Relaxed structures: ZrNbP

Films of ZrNbP with (001) faces were cut to different thicknesses. Each has the bulk's composition, and bare surfaces. The in-plane lattice was held at the bulk's, and all atoms relaxed.

ZrNbP (Pnma), relaxed in PBEsol (Quantum ESPRESSO):
{"group": "Pnma", "cell": {"a": 6.832, "b": 3.541, "c": 8.246}, "sites": [["Nb", "4c", 0.1382, 0.25, 0.06], ["P", "4c", 0.2397, 0.75, 0.8581], ["Zr", "4c", 0.0357, 0.25, 0.6691]]}

The (001) surface of ZrNbP (Pnma), 4.1 Å film, relaxed in PBEsol (Quantum ESPRESSO):
6
Lattice="6.8321 0 0 0 3.5412 0 0 0 15.7891" pbc="T T F"
Zr 6.605 2.656 6.639
P 1.686 0.885 6.897
Nb 4.321 0.885 7.334
Nb 2.511 2.656 8.455
P 5.146 2.656 8.892
Zr 0.227 0.885 9.15

The (001) surface of ZrNbP (Pnma), 8.2 Å film, relaxed in PBEsol (Quantum ESPRESSO):
12
Lattice="6.8321 0 0 0 3.5412 0 0 0 19.9129" pbc="T T F"
Zr 6.565 2.656 6.717
P 1.651 0.885 6.831
Nb 4.357 0.885 7.392
Nb 2.526 2.656 8.372
P 5.111 2.656 9.031
Zr 0.287 0.885 9.334
Zr 3.703 0.885 10.579
P 1.695 2.656 10.882
Nb 5.942 2.656 11.541
Nb 0.941 0.885 12.521
P 5.067 0.885 13.082
Zr 3.149 2.656 13.196

The (001) surface of ZrNbP (Pnma), 12.4 Å film, relaxed in PBEsol (Quantum ESPRESSO):
18
Lattice="6.8321 0 0 0 3.5412 0 0 0 24.0366" pbc="T T F"
Zr 6.505 2.656 6.714
P 1.59 0.885 6.836
Nb 4.291 0.885 7.396
Nb 2.458 2.656 8.382
P 5.044 2.656 9.02
Zr 0.211 0.885 9.312
Zr 3.666 0.885 10.606
P 1.634 2.656 10.843
Nb 5.882 2.656 11.522
Nb 0.95 0.885 12.515
P 5.198 0.885 13.194
Zr 3.166 2.656 13.431
Zr 6.621 2.656 14.725
P 1.788 0.885 15.016
Nb 4.374 0.885 15.655
Nb 2.541 2.656 16.64
P 5.242 2.656 17.2
Zr 0.327 0.885 17.322

The (001) surface of ZrNbP (Pnma), 16.5 Å film, relaxed in PBEsol (Quantum ESPRESSO):
24
Lattice="6.8321 0 0 0 3.5412 0 0 0 28.1603" pbc="T T F"
Zr 6.539 2.656 6.709
P 1.626 0.885 6.836
Nb 4.327 0.885 7.394
Nb 2.493 2.656 8.38
P 5.079 2.656 9.016
Zr 0.246 0.885 9.313
Zr 3.695 0.885 10.607
P 1.662 2.656 10.837
Nb 5.914 2.656 11.519
Nb 0.974 0.885 12.514
P 5.228 0.885 13.187
Zr 3.21 2.656 13.412
Zr 6.627 2.656 14.749
P 1.812 0.885 14.973
Nb 4.39 0.885 15.646
Nb 2.497 2.656 16.641
P 5.078 2.656 17.323
Zr 0.279 0.885 17.554
Zr 3.662 0.885 18.848
P 1.663 2.656 19.144
Nb 5.909 2.656 19.78
Nb 0.91 0.885 20.766
P 5.042 0.885 21.325
Zr 3.123 2.656 21.451
